Relaxed structures: Hf5CN4

One point defect at a time was put into Hf5CN4: N vacancy (site 2 of 2); Hf vacancy (site 3 of 3); B interstitial. The perfect cell has 30 atoms. Its lattice was held, and the atoms relaxed.

A neutral N vacancy (site 2 of 2) in Hf5CN4 (R-3m), 30-atom cell, relaxed in PBE (Quantum ESPRESSO):
29
Lattice="-4.8447 -2.7971 0 4.8447 -2.7971 0 1.6149 0.9324 13.1768" pbc="T T T"
C -1.614 -2.798 0.003
C 1.615 -2.797 0.005
C 4.844 -2.796 0.003
Hf -3.167 -1.903 1.299
Hf 3.167 -1.901 1.301
Hf -0.002 -1.791 1.299
N -1.614 -0.932 2.68
N 1.615 -0.932 2.68
Hf -1.658 -2.77 3.984
Hf 1.66 -2.771 3.982
Hf 0.001 -0.051 3.984
N -3.227 -1.866 5.282
N 0.001 -1.862 5.282
N 3.225 -1.867 5.279
Hf -0.003 -3.731 6.565
Hf 3.229 -3.729 6.588
Hf 1.615 -0.933 6.588
N -1.603 -2.802 7.905
N 1.605 -2.803 7.9
N 4.846 -2.785 7.905
Hf 1.616 -4.658 9.199
Hf 0.004 -1.865 9.199
Hf 3.227 -1.867 9.199
N 0.004 -3.727 10.483
N 3.223 -3.727 10.488
N 1.614 -0.939 10.488
Hf -1.614 -2.798 11.859
Hf 1.614 -2.797 11.907
Hf 4.844 -2.796 11.859

A neutral Hf vacancy (site 3 of 3) in Hf5CN4 (R-3m), 30-atom cell, relaxed in PBE (Quantum ESPRESSO):
29
Lattice="-4.8447 -2.7971 0 4.8447 -2.7971 0 1.6149 0.9324 13.1768" pbc="T T T"
Hf -3.23 -1.864 1.28
Hf 3.23 -1.865 1.28
N 0 -3.815 2.769
N 3.156 -3.687 2.769
N 1.689 -0.89 2.769
Hf -1.57 -2.771 3.916
Hf 1.574 -2.772 3.92
Hf 0.001 -0.048 3.92
N -3.229 -1.865 5.258
N -0.001 -1.865 5.273
N 3.23 -1.864 5.258
Hf -0.002 -3.724 6.6
Hf -1.612 -0.937 6.6
Hf 1.611 -0.935 6.592
N -1.616 -2.797 7.903
N 1.615 -2.797 7.903
N 0 0 7.903
Hf 1.617 -4.66 9.19
Hf -0.002 -1.866 9.202
Hf 3.232 -1.864 9.19
N 0 -3.728 10.477
N -1.614 -0.933 10.477
N 1.614 -0.933 10.5
Hf -1.653 -2.819 11.915
Hf 1.614 -2.756 11.913
Hf 0.035 -0.022 11.913
C 1.616 -4.589 13.14
C -0.062 -1.9 13.143
C 3.293 -1.9 13.14

A neutral B interstitial in Hf5CN4 (R-3m), 30-atom cell, relaxed in PBE (Quantum ESPRESSO):
31
Lattice="-4.8447 -2.7971 0 4.8447 -2.7971 0 1.6149 0.9324 13.1768" pbc="T T T"
Hf 1.709 -4.496 1.216
Hf 3.138 -1.699 1.208
Hf 0 -1.607 1.372
N -0.002 -5.109 2.165
B 0.002 -3.721 2.67
N -1.751 -1.056 2.827
N 1.754 -1.054 2.826
Hf -1.645 -2.822 4.035
Hf 1.638 -2.821 4.037
Hf -0.004 -0.045 4.142
N -3.233 -1.879 5.378
N -0.001 -1.883 5.371
N 3.234 -1.878 5.376
Hf -0.001 -3.709 6.672
Hf 3.211 -3.732 6.661
Hf 1.634 -0.936 6.657
N -1.61 -2.768 7.946
N 1.615 -2.762 7.945
N 4.841 -2.777 7.926
Hf 1.619 -4.613 9.187
Hf 0.005 -1.815 9.2
Hf 3.225 -1.813 9.203
N -0.011 -3.648 10.461
N 3.241 -3.649 10.464
N 1.615 -0.857 10.476
Hf -1.631 -2.694 11.823
Hf 1.616 -2.693 11.825
Hf 4.86 -2.695 11.82
C 1.614 -4.545 12.97
C 0.027 -1.736 13.123
C 3.205 -1.738 13.125
